Relaxed structures: Hf2ZrGeO8

In Hf2ZrGeO8, every Hf atom was replaced by Ti or Sn. Each began in the structure of Hf2ZrGeO8, and the atoms and the lattice relaxed within its symmetry.

Hf2ZrGeO8 (I-4), relaxed in HSE06 (our DFT code):
{"group": "I-4", "cell": {"a": 4.989, "c": 10.435}, "sites": [["Ge", "2b", 0, 0, 0.5], ["Hf", "2a", 0, 0, 0], ["Hf", "2c", 0, 0.5, 0.25], ["O", "8g", 0.1962, 0.8037, 0.1596], ["O", "8g", 0.2125, 0.784, 0.4113], ["Zr", "2d", 0, 0.5, 0.75]]}

Hf2ZrGeO8 (I-4), relaxed in AM05 (VASP):
{"group": "I-4", "cell": {"a": 4.975, "c": 10.377}, "sites": [["Ge", "2b", 0, 0, 0.5], ["Hf", "2a", 0, 0, 0], ["Hf", "2c", 0, 0.5, 0.25], ["O", "8g", 0.1953, 0.8019, 0.1586], ["O", "8g", 0.2147, 0.7827, 0.4104], ["Zr", "2d", 0, 0.5, 0.75]]}

Hf2ZrGeO8 (I-4), relaxed in SG4 (VASP):
{"group": "I-4", "cell": {"a": 4.973, "c": 10.363}, "sites": [["Ge", "2b", 0, 0, 0.5], ["Hf", "2a", 0, 0, 0], ["Hf", "2c", 0, 0.5, 0.25], ["O", "8g", 0.196, 0.8018, 0.1582], ["O", "8g", 0.2143, 0.7823, 0.4099], ["Zr", "2d", 0, 0.5, 0.75]]}

Hf2ZrGeO8 (I-4), relaxed in PBEsol0 (our DFT code):
{"group": "I-4", "cell": {"a": 4.957, "c": 10.332}, "sites": [["Ge", "2b", 0, 0, 0.5], ["Hf", "2a", 0, 0, 0], ["Hf", "2c", 0, 0.5, 0.25], ["O", "8g", 0.1966, 0.8028, 0.1586], ["O", "8g", 0.2128, 0.7846, 0.4103], ["Zr", "2d", 0, 0.5, 0.75]]}

ZrTi2GeO8 (I-4), relaxed in HSE06 (our DFT code) (doubtful: two programs disagree under PBEsol):
{"group": "I-4", "cell": {"a": 4.832, "c": 10.221}, "sites": [["Ge", "2b", 0, 0, 0.5], ["O", "8g", 0.1749, 0.7826, 0.1617], ["O", "8g", 0.1939, 0.2563, 0.5831], ["Ti", "2a", 0, 0, 0], ["Ti", "2c", 0, 0.5, 0.25], ["Zr", "2d", 0, 0.5, 0.75]]}

ZrTi2GeO8 (I-4), relaxed in PBEsol (our DFT code) (doubtful: two programs disagree under PBEsol):
{"group": "I-4", "cell": {"a": 4.839, "c": 10.2}, "sites": [["Ge", "2b", 0, 0, 0.5], ["O", "8g", 0.1765, 0.7828, 0.1607], ["O", "8g", 0.1962, 0.2554, 0.5847], ["Ti", "2a", 0, 0, 0], ["Ti", "2c", 0, 0.5, 0.25], ["Zr", "2d", 0, 0.5, 0.75]]}

ZrTi2GeO8 (I-4), relaxed in r2SCAN (our DFT code) (doubtful: two programs disagree under PBEsol):
{"group": "I-4", "cell": {"a": 4.849, "c": 10.258}, "sites": [["Ge", "2b", 0, 0, 0.5], ["O", "8g", 0.1753, 0.7832, 0.1616], ["O", "8g", 0.1943, 0.2547, 0.5833], ["Ti", "2a", 0, 0, 0], ["Ti", "2c", 0, 0.5, 0.25], ["Zr", "2d", 0, 0.5, 0.75]]}

ZrTi2GeO8 (I-4), relaxed in AM05 (VASP):
{"group": "I-4", "cell": {"a": 4.842, "c": 10.217}, "sites": [["Ge", "2b", 0, 0, 0.5], ["O", "8g", 0.1763, 0.7832, 0.1609], ["O", "8g", 0.1954, 0.2552, 0.5843], ["Ti", "2a", 0, 0, 0], ["Ti", "2c", 0, 0.5, 0.25], ["Zr", "2d", 0, 0.5, 0.75]]}

ZrTi2GeO8 (I-4), relaxed in SG4 (VASP):
{"group": "I-4", "cell": {"a": 4.84, "c": 10.197}, "sites": [["Ge", "2b", 0, 0, 0.5], ["O", "8g", 0.1766, 0.7831, 0.1605], ["O", "8g", 0.1959, 0.2548, 0.5848], ["Ti", "2a", 0, 0, 0], ["Ti", "2c", 0, 0.5, 0.25], ["Zr", "2d", 0, 0.5, 0.75]]}

ZrTi2GeO8 (I-4), relaxed in PBEsol0 (our DFT code):
{"group": "I-4", "cell": {"a": 4.802, "c": 10.105}, "sites": [["Ge", "2b", 0, 0, 0.5], ["O", "8g", 0.1746, 0.783, 0.1604], ["O", "8g", 0.1946, 0.2546, 0.5843], ["Ti", "2a", 0, 0, 0], ["Ti", "2c", 0, 0.5, 0.25], ["Zr", "2d", 0, 0.5, 0.75]]}

ZrSn2GeO8 (I-4), relaxed in HSE06 (our DFT code) (doubtful: two programs disagree under PBEsol):
{"group": "I-4", "cell": {"a": 4.968, "c": 10.506}, "sites": [["Ge", "2b", 0, 0, 0.5], ["O", "8g", 0.1867, 0.796, 0.1614], ["O", "8g", 0.1934, 0.2404, 0.586], ["Sn", "2a", 0, 0, 0], ["Sn", "2c", 0, 0.5, 0.25], ["Zr", "2d", 0, 0.5, 0.75]]}

ZrSn2GeO8 (I-4), relaxed in r2SCAN (our DFT code) (doubtful: two programs disagree under PBEsol):
{"group": "I-4", "cell": {"a": 4.983, "c": 10.53}, "sites": [["Ge", "2b", 0, 0, 0.5], ["O", "8g", 0.1868, 0.7968, 0.1612], ["O", "8g", 0.1943, 0.2387, 0.5863], ["Sn", "2a", 0, 0, 0], ["Sn", "2c", 0, 0.5, 0.25], ["Zr", "2d", 0, 0.5, 0.75]]}

ZrSn2GeO8 (I-4), relaxed in AM05 (VASP):
{"group": "I-4", "cell": {"a": 4.988, "c": 10.531}, "sites": [["Ge", "2b", 0, 0, 0.5], ["O", "8g", 0.1891, 0.7971, 0.1609], ["O", "8g", 0.1948, 0.2386, 0.5876], ["Sn", "2a", 0, 0, 0], ["Sn", "2c", 0, 0.5, 0.25], ["Zr", "2d", 0, 0.5, 0.75]]}

ZrSn2GeO8 (I-4), relaxed in SG4 (VASP):
{"group": "I-4", "cell": {"a": 4.985, "c": 10.507}, "sites": [["Ge", "2b", 0, 0, 0.5], ["O", "8g", 0.1896, 0.797, 0.1604], ["O", "8g", 0.1954, 0.238, 0.5881], ["Sn", "2a", 0, 0, 0], ["Sn", "2c", 0, 0.5, 0.25], ["Zr", "2d", 0, 0.5, 0.75]]}

ZrSn2GeO8 (I-4), relaxed in PBEsol0 (our DFT code):
{"group": "I-4", "cell": {"a": 4.937, "c": 10.393}, "sites": [["Ge", "2b", 0, 0, 0.5], ["O", "8g", 0.1865, 0.7958, 0.1603], ["O", "8g", 0.1932, 0.24, 0.587], ["Sn", "2a", 0, 0, 0], ["Sn", "2c", 0, 0.5, 0.25], ["Zr", "2d", 0, 0.5, 0.75]]}

ZrTi2GeO8 (I-4), held on the lattice of Hf2ZrGeO8, relaxed in HSE06 (our DFT code):
{"group": "I-4", "cell": {"a": 4.989, "c": 10.435}, "sites": [["Ge", "2b", 0, 0, 0.5], ["O", "8g", 0.1713, 0.7837, 0.1657], ["O", "8g", 0.1883, 0.26, 0.5797], ["Ti", "2a", 0, 0, 0], ["Ti", "2c", 0, 0.5, 0.25], ["Zr", "2d", 0, 0.5, 0.75]]}

ZrTi2GeO8 (I-4), held on the lattice of Hf2ZrGeO8, relaxed in PBEsol (our DFT code):
{"group": "I-4", "cell": {"a": 4.984, "c": 10.403}, "sites": [["Ge", "2b", 0, 0, 0.5], ["O", "8g", 0.1728, 0.7842, 0.1647], ["O", "8g", 0.1904, 0.2599, 0.5814], ["Ti", "2a", 0, 0, 0], ["Ti", "2c", 0, 0.5, 0.25], ["Zr", "2d", 0, 0.5, 0.75]]}

ZrTi2GeO8 (I-4), held on the lattice of Hf2ZrGeO8, relaxed in r2SCAN (our DFT code):
{"group": "I-4", "cell": {"a": 4.995, "c": 10.453}, "sites": [["Ge", "2b", 0, 0, 0.5], ["O", "8g", 0.1719, 0.7845, 0.1653], ["O", "8g", 0.1889, 0.2581, 0.5804], ["Ti", "2a", 0, 0, 0], ["Ti", "2c", 0, 0.5, 0.25], ["Zr", "2d", 0, 0.5, 0.75]]}

ZrTi2GeO8 (I-4), held on the lattice of Hf2ZrGeO8, relaxed in AM05 (VASP):
{"group": "I-4", "cell": {"a": 4.975, "c": 10.377}, "sites": [["Ge", "2b", 0, 0, 0.5], ["O", "8g", 0.1727, 0.7846, 0.1643], ["O", "8g", 0.19, 0.259, 0.5817], ["Ti", "2a", 0, 0, 0], ["Ti", "2c", 0, 0.5, 0.25], ["Zr", "2d", 0, 0.5, 0.75]]}

ZrTi2GeO8 (I-4), held on the lattice of Hf2ZrGeO8, relaxed in SG4 (VASP):
{"group": "I-4", "cell": {"a": 4.973, "c": 10.363}, "sites": [["Ge", "2b", 0, 0, 0.5], ["O", "8g", 0.1728, 0.7846, 0.164], ["O", "8g", 0.1903, 0.2589, 0.582], ["Ti", "2a", 0, 0, 0], ["Ti", "2c", 0, 0.5, 0.25], ["Zr", "2d", 0, 0.5, 0.75]]}

ZrTi2GeO8 (I-4), held on the lattice of Hf2ZrGeO8, relaxed in PBEsol0 (our DFT code):
{"group": "I-4", "cell": {"a": 4.956, "c": 10.333}, "sites": [["Ge", "2b", 0, 0, 0.5], ["O", "8g", 0.1702, 0.7843, 0.1644], ["O", "8g", 0.1881, 0.2591, 0.5808], ["Ti", "2a", 0, 0, 0], ["Ti", "2c", 0, 0.5, 0.25], ["Zr", "2d", 0, 0.5, 0.75]]}
